Relaxed structures: B2AsP

In B2AsP, every P atom was replaced by N or Sb. Each began in the structure of B2AsP, and the atoms and the lattice relaxed within its symmetry.

B2AsP (R3m), relaxed in r2SCAN (VASP):
{"group": "R3m", "cell": {"a": 3.296, "c": 32.298}, "sites": [["As", "3a", 0, 0, 0.1859], ["As", "3a", 0, 0, 0.9385], ["B", "3a", 0, 0, 0.0031], ["B", "3a", 0, 0, 0.2499], ["B", "3a", 0, 0, 0.4969], ["B", "3a", 0, 0, 0.7501], ["P", "3a", 0, 0, 0.4365], ["P", "3a", 0, 0, 0.6892]]}

B2AsP (R3m), relaxed in PBEsol (Quantum ESPRESSO):
{"group": "R3m", "cell": {"a": 3.29, "c": 32.237}, "sites": [["As", "3a", 0, 0, 0.1858], ["As", "3a", 0, 0, 0.9387], ["B", "3a", 0, 0, 0.0032], ["B", "3a", 0, 0, 0.2498], ["B", "3a", 0, 0, 0.4967], ["B", "3a", 0, 0, 0.7501], ["P", "3a", 0, 0, 0.4364], ["P", "3a", 0, 0, 0.6892]]}

B2AsP (R3m), relaxed in rSCAN (VASP):
{"group": "R3m", "cell": {"a": 3.293, "c": 32.269}, "sites": [["As", "3a", 0, 0, 0.1859], ["As", "3a", 0, 0, 0.9385], ["B", "3a", 0, 0, 0.0031], ["B", "3a", 0, 0, 0.2499], ["B", "3a", 0, 0, 0.4968], ["B", "3a", 0, 0, 0.7501], ["P", "3a", 0, 0, 0.4365], ["P", "3a", 0, 0, 0.6892]]}

B2AsN (R3m), unstable to distortion according to a learned potential, relaxed in PBEsol (Quantum ESPRESSO):
{"group": "R3m", "cell": {"a": 3.015, "c": 29.532}, "sites": [["As", "3a", 0, 0, 0.1809], ["As", "3a", 0, 0, 0.944], ["B", "3a", 0, 0, 0.0138], ["B", "3a", 0, 0, 0.2493], ["B", "3a", 0, 0, 0.4846], ["B", "3a", 0, 0, 0.7485], ["N", "3a", 0, 0, 0.4322], ["N", "3a", 0, 0, 0.6968]]}

B2AsN (R3m), unstable to distortion according to a learned potential, relaxed in rSCAN (VASP):
{"group": "R3m", "cell": {"a": 3.03, "c": 29.416}, "sites": [["As", "3a", 0, 0, 0.0566], ["As", "3a", 0, 0, 0.8194], ["B", "3a", 0, 0, 0.2516], ["B", "3a", 0, 0, 0.5145], ["B", "3a", 0, 0, 0.7504], ["B", "3a", 0, 0, 0.9868], ["N", "3a", 0, 0, 0.3032], ["N", "3a", 0, 0, 0.5675]]}

B2SbAs (R3m), relaxed in PBEsol (Quantum ESPRESSO):
{"group": "R3m", "cell": {"a": 3.545, "c": 34.739}, "sites": [["As", "3a", 0, 0, 0.1904], ["As", "3a", 0, 0, 0.9357], ["B", "3a", 0, 0, 0.2501], ["B", "3a", 0, 0, 0.5049], ["B", "3a", 0, 0, 0.7496], ["B", "3a", 0, 0, 0.9949], ["Sb", "3a", 0, 0, 0.4395], ["Sb", "3a", 0, 0, 0.6849]]}

B2SbAs (R3m), relaxed in rSCAN (VASP):
{"group": "R3m", "cell": {"a": 3.558, "c": 34.852}, "sites": [["As", "3a", 0, 0, 0.1906], ["As", "3a", 0, 0, 0.9358], ["B", "3a", 0, 0, 0.2501], ["B", "3a", 0, 0, 0.505], ["B", "3a", 0, 0, 0.7496], ["B", "3a", 0, 0, 0.9948], ["Sb", "3a", 0, 0, 0.4394], ["Sb", "3a", 0, 0, 0.6848]]}
